Relaxed structures: Ga5P4Sb

One point defect at a time was put into Ga5P4Sb: Sb-on-Ga antisite (site 4 of 5); Ga vacancy (site 5 of 5); Ga interstitial. The perfect cell has 30 atoms. Its lattice was held, and the atoms relaxed.

Ga5P4Sb (Cm), relaxed in r2SCAN:
{"group": "Cm", "cell": {"a": 13.084, "b": 3.948, "c": 9.672, "beta": 119.49}, "sites": [["Ga", "2a", 0.0045, 0, 0.0231], ["Ga", "2a", 0.097, 0.5, 0.4041], ["Ga", "2a", 0.2165, 0, 0.8036], ["Ga", "2a", 0.2968, 0.5, 0.1948], ["Ga", "2a", 0.3847, 0, 0.5732], ["P", "2a", 0.1036, 0.5, 0.163], ["P", "2a", 0.1957, 0, 0.5459], ["P", "2a", 0.3051, 0.5, 0.9544], ["P", "2a", 0.3949, 0, 0.337], ["Sb", "2a", 0.0011, 0, 0.7508]]}

A neutral Sb-on-Ga antisite (site 4 of 5) in Ga5P4Sb (Cm), 30-atom cell, relaxed in r2SCAN:
30
Lattice="-6.5422 -5.9227 0.0015 -6.5422 5.9227 0.0015 4.7599 0 -8.4202" pbc="T T T"
Ga -1.87 -1.937 -8.231
Ga -8.369 0 -8.226
Ga -1.87 1.937 -8.231
P -1.243 -3.91 -7.103
P -1.243 3.91 -7.103
P -1.243 0 -6.966
Ga -5.444 -2.015 -6.859
Ga -5.444 2.015 -6.859
Ga 1.173 0 -6.747
P -5.086 0 -5.757
P -4.737 -3.923 -5.606
P -4.737 3.923 -5.606
Ga -2.416 -3.995 -5.056
Ga -2.416 3.995 -5.056
Sb -2.605 0 -4.715
P -8.417 0 -3.834
P -1.628 -2.251 -3.725
P -1.628 2.251 -3.725
Ga -5.879 -3.871 -3.566
Ga -6.086 0 -3.643
Ga -5.879 3.871 -3.566
Sb -5.259 -1.893 -2.077
Sb 1.164 0 -2.121
Sb -5.259 1.893 -2.077
Ga -9.375 0 -1.678
Ga -2.697 -1.992 -1.634
Ga -2.697 1.992 -1.634
P -8.896 -1.944 -0.401
P -2.312 0 -0.37
P -8.896 1.944 -0.401

A neutral Sb-on-Ga antisite (site 4 of 5) in Ga5P4Sb (Cm), 30-atom cell, relaxed in PBEsol:
30
Lattice="-6.5223 -5.907 0.0016 -6.5223 5.907 0.0016 4.7455 0 -8.3963" pbc="T T T"
Ga -1.865 -1.921 -8.196
Ga -8.346 0 -8.193
Ga -1.865 1.921 -8.196
P -1.235 -3.898 -7.083
P -1.235 3.898 -7.083
Ga -5.423 -2.016 -6.85
P -1.26 0 -6.911
Ga -5.423 2.016 -6.85
Ga 1.151 0 -6.728
P -5.055 0 -5.753
P -4.719 -3.914 -5.6
P -4.719 3.914 -5.6
Ga -2.41 -3.985 -5.046
Ga -2.41 3.985 -5.046
Sb -2.629 0 -4.652
P -8.396 0 -3.826
P -1.618 -2.243 -3.722
P -1.618 2.243 -3.722
Ga -5.85 -3.856 -3.56
Ga -6.069 0 -3.646
Ga -5.85 3.856 -3.56
Sb -5.241 -1.878 -2.066
Sb 1.152 0 -2.113
Sb -5.241 1.878 -2.066
Ga -9.35 0 -1.675
Ga -2.679 -1.982 -1.634
Ga -2.679 1.982 -1.634
P -8.867 -1.94 -0.409
P -2.311 0 -0.366
P -8.867 1.94 -0.409

A neutral Ga vacancy (site 5 of 5) in Ga5P4Sb (Cm), 30-atom cell, relaxed in r2SCAN:
29
Lattice="-6.5422 -5.9227 0.0015 -6.5422 5.9227 0.0015 4.7599 0 -8.4202" pbc="T T T"
Ga -1.83 -2.034 -8.152
Ga -8.372 0.06 -8.151
Ga -1.879 1.974 -8.19
P -1.098 -3.948 -6.996
P -1.204 -0.005 -7.048
P -1.204 3.953 -7.048
Ga -5.365 -1.949 -6.758
Ga 1.177 -0.025 -6.759
P -4.771 0.034 -5.656
P -4.771 3.914 -5.656
P -4.775 -3.948 -5.575
Ga -2.429 -3.948 -5.066
Ga -2.49 -0.017 -5.032
Ga -2.49 3.966 -5.032
P -1.817 -1.983 -3.823
P -8.36 0.009 -3.822
P -1.862 1.974 -3.836
Ga -6.011 0 -3.716
Ga -6.011 3.949 -3.716
Ga -6.067 -3.948 -3.641
Sb -5.319 -1.988 -2.06
Sb -11.861 0.014 -2.059
Sb -5.35 1.974 -2.085
Ga -2.716 -2.029 -1.612
Ga -9.258 0.055 -1.611
Ga -2.759 1.974 -1.638
P -8.878 -1.971 -0.383
P -2.336 -0.003 -0.385
P -8.904 1.974 -0.285

A neutral Ga vacancy (site 5 of 5) in Ga5P4Sb (Cm), 30-atom cell, relaxed in PBEsol:
29
Lattice="-6.5223 -5.907 0.0016 -6.5223 5.907 0.0016 4.7455 0 -8.3963" pbc="T T T"
Ga -1.897 1.969 -8.163
Ga -1.813 -2.036 -8.118
Ga -8.336 0.067 -8.117
P -1.024 -3.938 -6.963
P -1.201 -0.004 -7.022
P -1.201 3.942 -7.022
Ga -5.344 -1.934 -6.729
Ga 1.178 -0.035 -6.731
P -4.774 0.106 -5.703
P -4.774 3.832 -5.703
P -4.751 -3.938 -5.565
Ga -2.41 -3.938 -5.059
Ga -2.503 -0.017 -5.019
Ga -2.503 3.955 -5.019
P -1.819 -1.978 -3.808
P -8.341 0.009 -3.806
P -1.86 1.969 -3.827
Ga -5.99 -0.001 -3.741
Ga -5.99 3.939 -3.741
Ga -6.043 -3.938 -3.628
Sb -5.294 -1.965 -2.052
Sb -11.816 -0.004 -2.051
Sb -5.349 1.969 -2.078
Ga -2.691 -2.037 -1.587
Ga -9.213 0.068 -1.585
Ga -2.755 1.969 -1.634
P -8.846 -1.968 -0.377
P -2.324 -0.001 -0.379
P -8.935 1.969 -0.204

A neutral Ga interstitial in Ga5P4Sb (Cm), 30-atom cell, relaxed in r2SCAN:
31
Lattice="-6.5422 -5.9227 0.0015 -6.5422 5.9227 0.0015 4.7599 0 -8.4202" pbc="T T T"
Ga -1.815 -1.969 -8.17
Ga -8.375 0 -8.236
Ga -1.815 1.969 -8.17
P -1.214 -3.965 -7.057
P -1.125 0 -7.086
P -1.214 3.965 -7.057
Ga -5.398 -1.95 -6.754
Ga 1.225 0 -6.801
Ga -5.398 1.95 -6.754
P -4.752 -3.936 -5.626
P -4.752 3.936 -5.626
P -4.79 0 -5.545
Ga -2.374 0 -5.09
Ga -2.45 -3.953 -5.043
Ga -2.45 3.953 -5.043
P -1.791 -2.029 -3.848
P -8.492 0 -3.832
P -1.791 2.029 -3.848
Ga -6.003 -3.963 -3.658
Ga -6.003 3.963 -3.658
Ga -6.195 0 -3.579
Ga -3.633 0 -2.85
Sb -5.371 -2.049 -2.065
Sb 1.173 0 -2.118
Sb -5.371 2.049 -2.065
Ga -2.697 -2.139 -1.589
Ga -9.36 0 -1.642
Ga -2.697 2.139 -1.589
P -2.324 0 -0.413
P -8.849 -1.874 -0.309
P -8.849 1.874 -0.309

A neutral Ga interstitial in Ga5P4Sb (Cm), 30-atom cell, relaxed in PBEsol:
31
Lattice="-6.5223 -5.907 0.0016 -6.5223 5.907 0.0016 4.7455 0 -8.3963" pbc="T T T"
Ga -1.802 -1.98 -8.151
Ga -8.352 0 -8.201
Ga -1.802 1.98 -8.151
P -1.092 0 -7.11
P -1.208 -3.957 -7.02
P -1.208 3.957 -7.02
Ga 1.242 0 -6.792
Ga -5.379 -1.937 -6.719
Ga -5.379 1.937 -6.719
P -4.74 -3.927 -5.613
P -4.74 3.927 -5.613
P -4.759 0 -5.498
Ga -2.341 0 -5.142
Ga -2.453 -3.93 -5.02
Ga -2.453 3.93 -5.02
P -1.808 -1.994 -3.837
P -8.483 0 -3.819
P -1.808 1.994 -3.837
Ga -5.999 -3.967 -3.656
Ga -5.999 3.967 -3.656
Ga -6.19 0 -3.548
Ga -3.609 0 -2.881
Sb -5.356 -2.056 -2.068
Sb 1.172 0 -2.099
Sb -5.356 2.056 -2.068
Ga -2.694 -2.138 -1.575
Ga -9.325 0 -1.629
Ga -2.694 2.138 -1.575
P -2.315 0 -0.427
P -8.82 -1.865 -0.291
P -8.82 1.865 -0.291
